Relaxed structures from a DFT study of As on Be's site in BeO (P63mc)

They can include metastable forms and reference structures, such as a clean host or a free molecule. Learned potentials proposed many of the starting structures, and made any amorphous part.

A periodic cell (AsBe51O52, charge -2, net moment 1 μB), relaxed in DD-RSH-CAM:
104
Lattice="6.7271 6.991 0 -2.6908 9.3213 0 4.0363 2.3303 8.741" pbc="T T T"
As 0.344 1.33 0.294
O 4.029 3.876 1.649
O 4.027 8.545 1.647
O 5.386 10.891 1.645
O 1.342 3.886 1.68
O 0.01 6.193 1.651
O 2.696 6.22 1.654
O 5.361 6.217 1.692
O -1.296 8.47 1.732
O 1.348 8.537 1.657
O 0.065 10.86 1.701
O 2.718 10.877 1.654
O 4.02 13.218 1.652
Be 2.687 3.094 2.185
Be 1.353 5.432 2.167
Be 4.031 5.429 2.177
Be 0.022 7.734 2.199
Be 2.69 7.772 2.17
O 6.64 8.586 2.191
Be 1.374 10.087 2.185
Be 4.06 10.095 2.169
Be 2.686 12.431 2.174
Be 5.38 12.436 2.164
Be 4.039 14.771 2.189
Be 5.318 7.752 2.295
Be -1.309 10.056 2.265
Be 6.712 10.151 2.278
O 2.683 3.106 3.842
O 4.022 5.425 3.834
O 1.342 5.456 3.814
O 2.683 7.779 3.824
O 1.361 10.082 3.822
O 4.052 10.093 3.826
O 2.688 12.428 3.823
O 5.38 12.441 3.815
O 4.036 14.773 3.827
O 5.305 7.737 3.932
O 8.116 7.738 3.904
O 0.015 7.753 3.852
O 6.715 10.182 3.923
Be 2.674 6.227 4.344
Be 6.716 8.555 4.334
Be 2.696 10.853 4.334
Be 4.05 13.226 4.329
Be 1.336 3.919 4.377
Be 4.023 3.884 4.376
Be 5.371 6.205 4.385
Be 1.346 8.538 4.371
Be 4.014 8.543 4.411
Be 0.015 10.864 4.375
Be 5.367 10.901 4.401
Be 6.728 13.205 4.369
Be 5.395 15.528 4.39
O 2.642 6.246 5.947
O 2.68 10.83 5.935
O 4.078 13.24 5.926
O 4.038 3.89 6.019
O 5.416 6.22 5.983
O 1.334 8.542 6.006
O 4.021 8.546 6.043
O 9.425 8.528 5.98
O 6.728 8.561 6.021
O 5.348 10.894 6.036
O 8.038 10.924 5.976
O 6.717 13.214 6.011
O 5.391 15.537 6.021
Be 2.755 12.402 6.415
Be 2.626 3.102 6.524
Be 4.018 5.517 6.518
Be 1.336 10.1 6.527
Be 8.069 12.445 6.537
Be 4.041 14.763 6.53
Be 2.678 7.774 6.572
Be 5.388 7.766 6.579
Be 8.074 7.782 6.571
Be 4.014 10.101 6.588
Be 6.713 10.111 6.56
Be 5.376 12.443 6.568
Be 6.723 14.764 6.555
O 3.119 12.206 7.887
O 3.976 5.916 7.975
O 9.02 9.95 8.004
O 6.744 5.433 8.167
O 8.05 7.721 8.209
O 5.426 7.809 8.215
O 2.62 7.858 8.213
O 4.042 10.039 8.224
O 6.638 10.119 8.204
O 5.465 12.447 8.216
O 8.077 12.453 8.186
O 6.721 14.765 8.203
O 8.051 17.084 8.16
Be 5.325 6.16 8.712
Be 4.047 8.531 8.725
Be 6.736 8.553 8.721
Be 9.454 8.64 8.733
Be 2.65 10.898 8.737
Be 5.347 10.874 8.731
Be 8.012 10.869 8.689
Be 4.061 13.211 8.706
Be 6.756 13.214 8.734
Be 9.413 13.277 8.689
Be 5.365 15.539 8.721
Be 8.041 15.577 8.727

A periodic cell (AsBe51O52, charge -3), relaxed in DD-RSH-CAM:
104
Lattice="6.7271 6.991 0 -2.6908 9.3213 0 4.0363 2.3303 8.741" pbc="T T T"
Be 1.345 3.957 0.013
Be 0.024 6.212 0.007
Be 4.107 8.509 0
Be 5.38 10.937 0.008
Be 1.309 13.133 0.024
Be 4.018 13.24 0.021
Be -0.578 10.993 0.186
As 0.003 1.919 0.715
O 4.024 3.844 1.687
O 1.446 4.084 1.718
O 5.311 6.144 1.652
O 0.019 6.239 1.68
O 2.719 6.269 1.686
O -1.277 8.469 1.651
O 4.013 8.549 1.715
O 1.35 8.554 1.677
O 2.707 10.882 1.674
O 5.293 11.09 1.698
O 4.003 13.27 1.68
O 0.008 10.853 1.761
Be 6.726 10.423 2.131
Be 2.672 3.11 2.235
Be 4.011 5.398 2.194
Be 1.392 5.539 2.226
Be 0.034 7.755 2.192
Be 2.689 7.804 2.205
Be 1.369 10.105 2.178
Be 4.065 10.122 2.197
Be 2.691 12.431 2.201
Be 5.347 12.544 2.223
Be 4.026 14.817 2.19
Be 5.271 7.626 2.297
O 6.748 7.977 2.425
Be -1.215 9.922 2.357
O 1.399 10.087 3.845
O 6.73 10.144 3.782
O 2.698 3.096 3.88
O 4.019 5.404 3.862
O 1.35 5.464 3.864
O 0.018 7.747 3.866
O 2.661 7.775 3.868
Be 6.732 8.471 3.944
O 4.059 10.097 3.852
O 2.703 12.429 3.855
O 5.391 12.462 3.865
O 4.042 14.784 3.853
O 5.211 7.699 3.973
O 5.558 16.997 3.997
Be 1.337 3.883 4.376
Be 4.035 3.871 4.424
Be 2.684 6.222 4.391
Be 5.362 6.196 4.428
Be 1.344 8.543 4.397
Be 3.994 8.541 4.441
Be 0.066 10.847 4.428
Be 2.719 10.858 4.372
Be 5.397 10.872 4.387
Be 4.051 13.226 4.391
Be 6.74 13.21 4.411
Be 5.413 15.502 4.459
O 2.679 6.231 6
O 5.416 6.199 6.027
O 1.341 8.534 6.043
O 2.704 10.822 5.977
O 5.386 10.858 6.018
O 8.053 10.895 5.981
O 4.074 13.217 5.99
O 6.749 13.21 6.034
O 6.773 17.819 6.015
O 4.048 3.877 6.059
O 4.023 8.54 6.067
O 6.748 8.538 6.09
O 5.389 15.491 6.08
Be 2.655 3.057 6.558
Be 4.044 5.471 6.554
Be 2.689 7.772 6.593
Be 5.425 7.78 6.566
Be 8.062 7.764 6.578
Be 1.361 10.096 6.573
Be 4.053 10.092 6.587
Be 6.746 10.065 6.586
Be 2.762 12.377 6.551
Be 5.4 12.409 6.626
Be 8.085 12.418 6.567
Be 4.033 14.722 6.6
Be 6.732 14.74 6.6
O 9.05 9.835 8.005
O 3.082 12.164 8.001
O 4.033 5.816 8.056
O 6.675 5.422 8.237
O 8.033 7.648 8.241
O 2.651 7.84 8.229
O 5.419 7.819 8.232
O 4.083 10.019 8.216
O 6.693 10.091 8.241
O 5.581 12.356 8.178
O 8.134 12.437 8.207
O 6.734 14.744 8.238
O 8.072 17.089 8.212
Be 9.362 8.518 8.704
Be 6.749 8.564 8.736
Be 2.759 10.852 8.704
Be 5.405 10.897 8.721
Be 6.758 13.164 8.738

A periodic cell (AsBe51O52, charge -4, net moment 1 μB), relaxed in DD-RSH-CAM:
104
Lattice="6.7271 6.991 0 -2.6908 9.3213 0 4.0363 2.3303 8.741" pbc="T T T"
Be 5.558 10.344 0.105
Be -0.554 11.018 0.102
As -0.015 1.523 0.293
O 0 6.211 1.65
O 4.022 13.226 1.647
O 1.356 3.934 1.685
O 4.025 3.861 1.656
O 2.699 6.231 1.66
O 5.348 6.179 1.688
O -1.325 8.524 1.673
O 3.995 8.544 1.668
O 1.329 8.555 1.655
O 0.003 10.888 1.704
O 2.718 10.883 1.654
O 5.378 10.885 1.705
Be 1.348 10.11 2.136
Be 5.375 12.433 2.143
Be 2.674 3.112 2.197
Be 4.026 5.424 2.177
Be 1.347 5.461 2.167
Be -0.002 7.762 2.168
Be 2.677 7.786 2.172
Be 5.384 7.773 2.181
Be 4.049 10.092 2.191
Be 2.693 12.431 2.165
Be 4.036 14.779 2.166
Be -1.334 10.087 2.254
Be 6.734 10.139 2.269
O 6.743 8.574 2.506
O 2.681 3.109 3.843
O 4.015 5.415 3.828
O 1.35 5.481 3.807
O 0.011 7.75 3.834
O 2.666 7.788 3.823
O 1.379 10.095 3.798
O 4.05 10.099 3.837
O 2.693 12.433 3.816
O 5.372 12.466 3.815
O 4.042 14.78 3.811
O 5.249 7.707 3.924
O 6.719 10.274 3.949
O 5.51 17.001 3.938
Be 6.723 8.555 4.145
Be 2.675 6.241 4.343
Be 2.702 10.858 4.338
Be 4.05 13.238 4.337
Be 1.337 3.948 4.384
Be 4.028 3.882 4.381
Be 5.37 6.212 4.369
Be 1.34 8.549 4.363
Be 4.013 8.537 4.409
Be 0.036 10.847 4.373
Be 5.372 10.927 4.412
Be 6.729 13.212 4.368
Be 5.409 15.515 4.407
O 2.654 6.251 5.93
O 2.685 10.832 5.936
O 4.08 13.247 5.928
O 4.047 3.894 5.999
O 5.438 6.221 5.959
O 1.33 8.552 5.991
O 4.037 8.554 6.032
O 6.747 8.563 6.016
O 5.353 10.895 6.033
O 8.058 10.942 5.966
O 6.74 13.223 5.999
O 5.393 15.517 6.038
O 6.761 17.837 5.959
Be 2.637 3.086 6.503
Be 4.04 5.538 6.504
Be 1.346 10.105 6.534
Be 2.773 12.4 6.491
Be 8.096 12.452 6.545
Be 4.037 14.749 6.547
Be 2.7 7.78 6.622
Be 5.41 7.785 6.553
Be 8.076 7.786 6.572
Be 4.03 10.109 6.593
Be 6.731 10.101 6.558
Be 5.384 12.436 6.627
Be 6.736 14.758 6.561
O 4.02 6.072 7.909
O 8.893 9.813 7.906
O 3.24 12.153 7.9
O 6.681 5.443 8.186
O 8.037 7.66 8.22
O 5.453 7.853 8.208
O 2.629 7.997 8.167
O 4.072 10.037 8.219
O 6.634 10.1 8.212
O 5.618 12.385 8.173
O 8.135 12.399 8.182
O 6.734 14.758 8.201
O 8.048 17.137 8.167
Be 5.332 6.278 8.682
Be 4.016 8.534 8.694
Be 6.753 8.563 8.714
Be 9.447 8.633 8.724
Be 8.031 10.826 8.676
Be 2.714 10.923 8.686
Be 5.364 10.916 8.698
Be 6.802 13.188 8.714
Be 5.349 15.488 8.722
Be 8.069 15.593 8.706

A periodic cell (AsBe51O52, charge -5), relaxed in DD-RSH-CAM:
104
Lattice="6.7271 6.991 0 -2.6908 9.3213 0 4.0363 2.3303 8.741" pbc="T T T"
Be 0.001 6.213 0.027
Be 5.494 10.486 0.049
O -1.356 8.554 1.591
O 0.024 10.887 1.614
Be 1.167 0.88 1.653
O 4.038 3.881 1.67
O 1.382 3.965 1.698
O -0.004 6.24 1.685
O 5.358 6.242 1.673
O 2.705 6.256 1.686
O 1.325 8.571 1.664
O 4.018 8.562 1.68
O 2.709 10.892 1.664
O 5.338 10.925 1.679
O 4.004 13.262 1.672
Be 6.725 10.036 1.806
Be 2.66 3.106 2.175
Be 4.027 5.447 2.197
Be 1.342 5.465 2.197
Be -0.031 7.808 2.181
Be 2.677 7.801 2.203
Be 1.319 10.119 2.175
Be 4.051 10.106 2.212
Be 2.694 12.444 2.182
Be 5.368 12.45 2.16
Be 4.027 14.814 2.172
Be 5.323 7.765 2.297
O 6.675 8.551 2.406
O 2.661 3.1 3.814
O 4.008 5.416 3.831
O 1.314 5.465 3.817
O -0.031 7.768 3.817
O 2.647 7.8 3.835
O 1.342 10.115 3.798
O 2.696 12.42 3.809
O 5.364 12.442 3.822
O 4.027 14.78 3.813
O 5.24 7.687 3.942
O 4.039 10.079 3.854
O 8.115 7.735 4.045
Be 6.766 8.576 3.966
O 6.706 10.183 4.043
Be 4.002 3.863 4.346
Be 2.685 10.842 4.345
Be 4.044 13.227 4.331
Be 1.3 3.901 4.391
Be 2.633 6.243 4.381
Be 5.353 6.188 4.423
Be 1.301 8.565 4.402
Be -0.034 10.857 4.389
Be 5.389 10.873 4.421
Be 6.705 13.217 4.367
Be 5.376 15.574 4.411
Be 3.999 8.505 4.465
O 4.045 3.792 5.917
O 2.521 6.259 5.904
O 2.689 10.786 5.938
O 4.076 13.219 5.927
O 5.463 6.15 6.017
O 1.194 8.627 5.957
O 9.423 8.554 5.996
O 8.052 10.922 6.004
O 6.684 13.211 6.008
O 5.378 15.512 6.046
O 4.082 8.498 6.083
O 5.343 10.885 6.07
O 6.739 8.547 6.189
Be 1.312 10.086 6.518
Be 2.767 12.351 6.476
Be 8.066 12.453 6.52
Be 4.083 14.74 6.549
Be 6.741 14.786 6.544
Be 5.452 7.757 6.628
Be 8.065 7.784 6.558
Be 4.032 10.053 6.604
Be 6.729 10.08 6.572
Be 9.356 10.07 6.551
Be 5.37 12.427 6.581
Be 4.259 5.224 6.778
Be 3.048 7.43 6.888
O 3.848 6.373 7.752
O 3.259 12.092 7.888
O 8.953 9.847 8.01
O 6.837 5.431 8.166
O 4.114 10.018 8.239
O 8.078 12.421 8.193
O 5.525 12.468 8.223
O 6.761 14.778 8.22
O 8.029 17.185 8.177
O 8.07 7.677 8.257
O 5.479 7.827 8.29
O 2.612 8.105 8.252
O 6.647 10.142 8.255
Be 2.742 10.855 8.643
As 4.238 4.185 8.73
Be 5.31 6.175 8.701
Be 6.762 8.57 8.738
Be 9.368 8.574 8.705
Be 8.04 10.844 8.703
Be 5.367 10.901 8.732
Be 4.068 13.198 8.656
Be 6.803 13.232 8.738
Be 5.398 15.513 8.737
Be 8.048 15.648 8.722

A periodic cell (AsBe51O52, charge +2, net moment 1 μB), relaxed in HSE06:
104
Lattice="6.7271 6.991 0 -2.6908 9.3213 0 4.0363 2.3303 8.741" pbc="T T T"
Be 1.423 3.975 0.021
Be 5.359 6.109 0.035
Be 0.01 6.202 0.001
Be 2.7 6.229 0.007
Be -1.296 8.415 0.004
Be 3.939 8.595 0.035
Be 0.117 10.864 0.001
Be 2.695 10.888 0.004
Be 5.284 10.976 0.025
Be 1.344 13.192 0.003
Be 4.017 13.212 0.003
O 1.329 3.876 1.647
O -0.006 6.212 1.647
O 1.334 8.544 1.643
O -1.354 8.553 1.64
O -0.024 10.863 1.64
O 4.019 3.875 1.651
O 2.685 6.214 1.653
O 5.366 6.213 1.655
O 4.017 8.548 1.654
O 2.685 10.878 1.652
O 5.37 10.887 1.652
O 4.024 13.214 1.65
O 6.666 8.549 1.807
Be 2.686 3.103 2.198
Be 4.012 5.422 2.195
Be 1.339 5.455 2.19
Be 0.006 7.755 2.191
Be 2.663 7.767 2.193
Be 1.354 10.088 2.186
Be 4.021 10.107 2.205
Be 2.684 12.428 2.189
Be 5.37 12.45 2.194
Be 4.029 14.753 2.199
Be 5.272 7.721 2.263
Be -1.267 10.038 2.276
Be 6.704 10.202 2.271
O 2.688 3.104 3.847
O 1.339 5.437 3.825
O 4.032 5.433 3.844
O -0.008 7.767 3.831
O 2.681 7.772 3.829
O 1.336 10.094 3.823
O 4.037 10.094 3.834
O 2.688 12.427 3.84
O 5.381 12.428 3.83
O 4.037 14.763 3.83
O 5.363 7.761 3.86
O 8.075 7.761 3.861
O 6.722 10.111 3.862
Be 4.041 3.881 4.34
Be 2.671 6.226 4.347
Be 2.687 10.855 4.345
Be 4.048 13.21 4.348
Be 1.341 3.9 4.371
Be 5.388 6.209 4.365
Be 1.335 8.542 4.367
Be 4.018 8.546 4.383
Be 6.719 8.545 4.388
Be 0.008 10.867 4.372
Be 5.366 10.884 4.385
Be 6.723 13.207 4.367
Be 5.382 15.52 4.388
O 2.675 6.228 5.995
O 5.39 6.217 6.01
O 1.336 8.548 6.018
O 4.035 8.535 6.022
O 6.73 8.548 6.024
O 9.419 8.547 6.022
O 2.693 10.842 5.985
O 5.381 10.875 6.026
O 8.077 10.884 6.021
O 4.059 13.209 5.993
O 6.733 13.208 6.016
O 5.379 15.534 6.03
O 4.05 3.887 6.061
Be 2.672 3.099 6.435
Be 4.026 5.494 6.411
Be 2.758 12.379 6.417
Be 2.679 7.783 6.542
Be 5.386 7.777 6.545
Be 1.346 10.088 6.537
Be 4.047 10.077 6.54
Be 6.724 10.099 6.548
Be 5.404 12.427 6.539
Be 8.067 12.442 6.542
Be 4.041 14.755 6.536
Be 8.066 7.762 6.551
Be 6.726 14.759 6.551
O 3.982 5.622 8.141
O 2.894 12.26 8.086
O 6.703 5.414 8.207
O 2.669 7.802 8.204
O 5.403 7.783 8.204
O 8.068 7.756 8.21
O 4.066 10.053 8.199
O 6.737 10.101 8.205
O 9.384 10.087 8.205
O 5.428 12.42 8.201
O 8.075 12.44 8.213
O 6.719 14.762 8.21
O 8.068 17.099 8.209
As 4.134 3.926 8.739
Be 5.386 10.86 8.738

A periodic cell (AsBe51O52, charge +1), relaxed in HSE06:
104
Lattice="6.7271 6.991 0 -2.6908 9.3213 0 4.0363 2.3303 8.741" pbc="T T T"
As 0.085 1.486 0.023
Be 1.398 3.925 0.019
Be 5.338 6.148 0.013
Be 0.014 6.181 0.006
Be 2.683 6.211 0.003
Be 3.919 8.579 0.026
Be 2.725 10.9 0.009
Be 5.306 10.96 0.029
O 4.018 3.883 1.649
O 1.33 8.548 1.64
O -1.354 8.575 1.624
O -0.028 10.87 1.63
O 4.022 13.233 1.645
O 1.325 3.879 1.659
O -0.007 6.214 1.653
O 2.68 6.215 1.654
O 5.359 6.235 1.652
O 3.998 8.555 1.661
O 2.686 10.891 1.658
O 5.362 10.905 1.662
O 6.615 8.611 1.9
Be 2.681 3.103 2.189
Be 4.014 5.43 2.194
Be 1.337 5.45 2.194
Be -0.004 7.77 2.179
Be 2.657 7.77 2.194
Be 1.34 10.097 2.174
Be 4.019 10.113 2.202
Be 2.681 12.441 2.186
Be 5.367 12.459 2.19
Be 4.029 14.781 2.176
Be 5.275 7.753 2.283
Be -1.308 10.076 2.257
Be 6.69 10.195 2.288
O 2.686 3.109 3.846
O 1.343 5.444 3.832
O 4.03 5.43 3.847
O -0.013 7.773 3.826
O 2.675 7.771 3.836
O 1.33 10.097 3.814
O 4.038 10.094 3.831
O 2.687 12.434 3.834
O 5.381 12.436 3.823
O 4.031 14.781 3.815
O 5.346 7.757 3.886
O 8.069 7.771 3.858
O 6.718 10.132 3.891
Be 2.685 10.857 4.334
Be 4.05 13.224 4.333
Be 1.34 3.905 4.381
Be 4.04 3.877 4.366
Be 2.678 6.223 4.362
Be 5.378 6.207 4.379
Be 1.33 8.547 4.363
Be 4.012 8.547 4.393
Be 6.71 8.553 4.389
Be 0.001 10.873 4.37
Be 5.362 10.894 4.391
Be 6.723 13.213 4.364
Be 5.377 15.532 4.377
O 4.088 13.229 5.949
O 2.685 6.221 6.011
O 5.385 6.205 6.024
O 1.335 8.549 6.014
O 4.033 8.529 6.027
O 6.724 8.546 6.03
O 9.412 8.544 6.015
O 2.692 10.821 5.951
O 5.374 10.88 6.028
O 8.065 10.889 6.02
O 6.742 13.215 6.011
O 5.38 15.537 6.02
O 4.055 3.869 6.08
Be 2.824 12.353 6.443
Be 2.653 3.095 6.477
Be 4.03 5.468 6.478
Be 2.679 7.78 6.55
Be 8.063 7.759 6.55
Be 1.348 10.099 6.53
Be 4.043 10.075 6.55
Be 5.411 12.433 6.546
Be 8.07 12.442 6.549
Be 4.045 14.747 6.536
Be 5.382 7.764 6.552
Be 6.713 10.099 6.552
Be 6.727 14.764 6.55
O 3.152 12.17 7.962
O 6.717 5.404 8.201
O 3.98 5.578 8.187
O 5.396 7.747 8.209
O 8.058 7.746 8.207
O 2.669 7.796 8.206
O 4.089 9.999 8.201
O 6.705 10.085 8.204
O 9.24 10.072 8.177
O 5.505 12.426 8.203
O 8.087 12.44 8.214
O 6.73 14.777 8.207
O 8.075 17.128 8.195
Be 2.792 10.796 8.693
Be 5.384 10.859 8.728
Be 4.166 13.153 8.696
Be 5.375 15.519 8.739
Be 8.062 15.565 8.738

A periodic cell (AsBe51O52, charge +2, net moment 1 μB), relaxed in DD-RSH-CAM:
104
Lattice="6.7271 6.991 0 -2.6908 9.3213 0 4.0363 2.3303 8.741" pbc="T T T"
As 0.122 1.618 0.013
Be 1.423 3.975 0.022
Be 5.37 6.106 0.041
Be 0.012 6.198 0.004
Be 2.704 6.23 0.007
Be -1.293 8.407 0.004
Be 3.941 8.6 0.04
Be 2.687 10.887 0.004
Be 5.274 10.98 0.027
Be 1.346 13.194 0.002
Be 4.016 13.208 0.003
O 1.326 3.876 1.649
O -0.007 6.211 1.65
O -1.352 8.548 1.641
O 1.334 8.541 1.645
O -0.022 10.861 1.64
O 4.017 3.876 1.651
O 2.685 6.214 1.653
O 5.366 6.212 1.657
O 4.015 8.548 1.656
O 2.685 10.877 1.652
O 5.367 10.889 1.654
O 4.023 13.214 1.651
O 6.644 8.55 1.789
Be 2.685 3.101 2.195
Be 4.011 5.421 2.192
Be 1.339 5.456 2.191
Be 0.006 7.753 2.193
Be 2.662 7.766 2.194
Be 1.355 10.087 2.186
Be 4.018 10.108 2.207
Be 2.683 12.428 2.186
Be 5.368 12.452 2.196
Be 4.029 14.752 2.201
Be 5.266 7.718 2.266
Be -1.267 10.035 2.269
Be 6.7 10.209 2.274
O 2.688 3.106 3.845
O 1.337 5.437 3.827
O 4.03 5.434 3.841
O -0.008 7.766 3.833
O 2.679 7.771 3.83
O 1.335 10.092 3.822
O 4.036 10.094 3.833
O 2.687 12.426 3.837
O 5.381 12.428 3.831
O 4.036 14.762 3.832
O 5.362 7.76 3.86
O 8.074 7.762 3.853
O 6.722 10.112 3.86
Be 4.042 3.883 4.331
Be 2.67 6.225 4.347
Be 2.686 10.854 4.342
Be 4.047 13.208 4.347
Be 1.343 3.9 4.371
Be 5.386 6.207 4.365
Be 1.334 8.542 4.367
Be 4.016 8.546 4.383
Be 6.719 8.546 4.386
Be 0.008 10.868 4.368
Be 5.365 10.884 4.386
Be 6.722 13.208 4.368
Be 5.381 15.521 4.386
O 2.673 6.228 5.995
O 5.386 6.217 6.012
O 1.335 8.548 6.018
O 4.035 8.536 6.022
O 6.73 8.548 6.023
O 9.421 8.553 6.023
O 2.694 10.84 5.979
O 5.384 10.872 6.027
O 8.083 10.882 6.024
O 4.057 13.207 5.991
O 6.731 13.207 6.018
O 5.378 15.537 6.028
O 4.055 3.889 6.053
Be 2.683 3.104 6.427
Be 4.022 5.495 6.409
Be 2.759 12.373 6.41
Be 2.678 7.785 6.542
Be 5.386 7.777 6.544
Be 1.347 10.087 6.535
Be 4.048 10.077 6.541
Be 6.728 10.098 6.549
Be 5.402 12.425 6.54
Be 8.064 12.443 6.542
Be 4.042 14.754 6.535
Be 8.068 7.765 6.55
Be 6.724 14.759 6.551
O 3.958 5.612 8.149
O 2.891 12.235 8.074
O 6.705 5.417 8.206
O 2.667 7.801 8.206
O 5.405 7.78 8.205
O 8.077 7.764 8.211
O 4.068 10.046 8.202
O 6.744 10.104 8.208
O 9.44 10.122 8.228
O 5.421 12.421 8.203
O 8.068 12.441 8.217
O 6.717 14.761 8.21
O 8.071 17.092 8.21
Be 5.386 10.86 8.74
Be 4.143 13.191 8.739

A periodic cell (AsBe51O52, charge +1), relaxed in DD-RSH-CAM:
104
Lattice="6.7271 6.991 0 -2.6908 9.3213 0 4.0363 2.3303 8.741" pbc="T T T"
As 0.057 1.496 0.039
Be 1.405 3.922 0.027
Be 5.343 6.141 0.018
Be 0.015 6.17 0.011
Be 2.684 6.212 0.006
Be 3.913 8.586 0.03
Be 2.723 10.905 0.012
Be 5.299 10.959 0.035
O 1.328 8.547 1.643
O -1.354 8.577 1.624
O -0.029 10.867 1.629
O 4.023 13.238 1.647
O 1.324 3.877 1.663
O 4.015 3.885 1.651
O -0.007 6.215 1.659
O 2.675 6.215 1.657
O 5.357 6.24 1.653
O 3.985 8.559 1.666
O 2.684 10.895 1.663
O 5.352 10.913 1.667
O 6.579 8.629 1.857
Be 2.682 3.099 2.188
Be 1.335 5.45 2.196
Be 4.011 5.43 2.192
Be -0.007 7.773 2.178
Be 2.651 7.771 2.196
Be 1.339 10.098 2.173
Be 4.011 10.118 2.209
Be 2.681 12.444 2.186
Be 5.365 12.463 2.192
Be 4.029 14.784 2.176
Be 5.256 7.756 2.285
Be -1.294 10.068 2.253
Be 6.679 10.207 2.286
O 2.685 3.109 3.846
O 1.341 5.445 3.834
O 4.027 5.431 3.846
O -0.012 7.775 3.826
O 2.67 7.769 3.837
O 8.065 7.773 3.85
O 1.325 10.095 3.814
O 4.036 10.094 3.835
O 2.688 12.435 3.833
O 5.384 12.438 3.824
O 4.032 14.784 3.815
O 5.345 7.759 3.882
O 6.716 10.133 3.883
Be 2.681 10.856 4.334
Be 4.053 13.226 4.332
Be 1.34 3.906 4.378
Be 4.042 3.876 4.358
Be 2.676 6.223 4.363
Be 5.377 6.206 4.375
Be 1.329 8.547 4.368
Be 4.008 8.546 4.393
Be 6.709 8.555 4.386
Be -0.001 10.875 4.367
Be 5.36 10.896 4.391
Be 6.723 13.217 4.368
Be 5.377 15.533 4.376
O 2.693 10.815 5.944
O 4.094 13.231 5.941
O 2.69 6.216 6.014
O 5.38 6.201 6.024
O 4.035 8.526 6.027
O 6.721 8.544 6.026
O 1.335 8.55 6.019
O 9.41 8.553 6.017
O 5.378 10.877 6.028
O 8.068 10.887 6.019
O 6.747 13.213 6.013
O 5.379 15.543 6.021
O 4.055 3.867 6.073
Be 2.658 3.102 6.47
Be 4.029 5.458 6.468
Be 2.679 7.778 6.548
Be 8.064 7.762 6.548
Be 1.35 10.103 6.529
Be 2.846 12.341 6.45
Be 5.412 12.433 6.548
Be 4.046 14.744 6.533
Be 6.727 14.764 6.548
Be 5.38 7.76 6.553
Be 4.045 10.075 6.552
Be 6.715 10.098 6.552
Be 8.072 12.443 6.551
O 3.2 12.143 7.936
O 6.719 5.405 8.2
O 3.965 5.54 8.216
O 5.399 7.737 8.211
O 2.668 7.787 8.207
O 8.062 7.753 8.207
O 4.101 9.976 8.203
O 6.71 10.085 8.206
O 9.261 10.106 8.208
O 5.523 12.428 8.205
O 8.08 12.446 8.22
O 6.731 14.781 8.206
O 8.079 17.13 8.195
Be 2.813 10.804 8.676
Be 5.385 10.858 8.726
Be 4.168 13.135 8.678
Be 5.378 15.521 8.739
Be 8.065 15.567 8.738

A periodic cell (AsBe51O52, charge -2, atomic moments summing to 0.7 μB), relaxed in r2SCAN:
104
Lattice="6.7271 6.991 0 -2.6908 9.3213 0 4.0363 2.3303 8.741" pbc="T T T"
Be 4.014 13.224 0
As 0.004 1.957 0.288
O 5.364 6.212 1.644
O -1.34 8.54 1.641
O 1.335 8.545 1.649
O 1.382 3.949 1.722
O 4.03 3.864 1.655
O -0.003 6.219 1.658
O 2.705 6.237 1.655
O 4.032 8.547 1.674
O 0.004 10.86 1.688
O 2.702 10.872 1.652
O 5.355 10.942 1.706
O 4.016 13.228 1.658
Be 2.682 3.1 2.199
Be 4.03 5.426 2.169
Be 1.356 5.468 2.184
Be -0.002 7.766 2.171
Be 2.69 7.787 2.167
O 6.73 8.443 2.198
Be 1.351 10.095 2.166
Be 4.052 10.101 2.188
Be 6.731 10.142 2.25
Be 2.686 12.423 2.177
Be 5.369 12.459 2.193
Be 4.03 14.781 2.162
Be 5.332 7.735 2.272
Be -1.3 10.053 2.285
O 4.026 5.417 3.826
O 1.335 5.459 3.821
O 0.001 7.755 3.831
O 2.676 7.779 3.821
O 1.364 10.081 3.811
O 4.049 10.089 3.843
O 2.69 12.422 3.825
O 5.375 12.444 3.84
O 4.041 14.765 3.808
O 2.69 3.094 3.851
O 5.307 7.737 3.92
O 8.136 7.715 3.927
O 6.718 10.153 3.903
Be 2.668 6.228 4.331
Be 6.727 8.538 4.336
Be 2.697 10.851 4.344
Be 1.339 3.906 4.375
Be 4.03 3.867 4.38
Be 5.385 6.204 4.36
Be 1.34 8.538 4.364
Be 4.012 8.536 4.407
Be 0.027 10.846 4.378
Be 5.373 10.891 4.404
Be 4.038 13.214 4.353
Be 6.721 13.204 4.375
Be 5.394 15.512 4.397
O 2.642 6.237 5.929
O 2.684 10.813 5.949
O 4.035 3.881 6.025
O 5.434 6.21 5.953
O 1.336 8.529 6.01
O 4.027 8.526 6.043
O 6.737 8.547 6.021
O 5.36 10.878 6.042
O 8.053 10.904 5.98
O 4.051 13.213 5.963
O 6.711 13.207 6.013
O 5.391 15.51 6.025
O 6.751 17.815 5.973
Be 4.03 5.5 6.419
Be 2.646 3.059 6.525
Be 1.346 10.086 6.542
Be 2.727 12.372 6.509
Be 8.066 12.432 6.53
Be 4.04 14.74 6.538
Be 2.679 7.758 6.575
Be 5.399 7.754 6.574
Be 8.077 7.758 6.561
Be 4.027 10.083 6.579
Be 6.734 10.101 6.579
Be 5.363 12.43 6.586
Be 6.725 14.748 6.565
O 4.018 5.939 7.882
O 9.056 9.821 7.989
O 3.019 12.151 7.986
O 6.74 5.412 8.168
O 8.034 7.663 8.212
O 2.63 7.826 8.222
O 5.436 7.802 8.222
O 4.062 10.009 8.215
O 6.677 10.122 8.216
O 5.427 12.438 8.218
O 8.065 12.449 8.166
O 6.725 14.749 8.21
O 8.056 17.081 8.191
Be 5.382 6.167 8.734
Be 4.052 8.507 8.733
Be 9.366 8.508 8.693
Be 6.741 8.565 8.724
Be 2.722 10.829 8.695
Be 5.37 10.879 8.723
Be 8.162 10.867 8.72
Be 3.914 13.189 8.738
Be 6.732 13.191 8.728
Be 9.406 13.206 8.721
Be 5.358 15.486 8.73
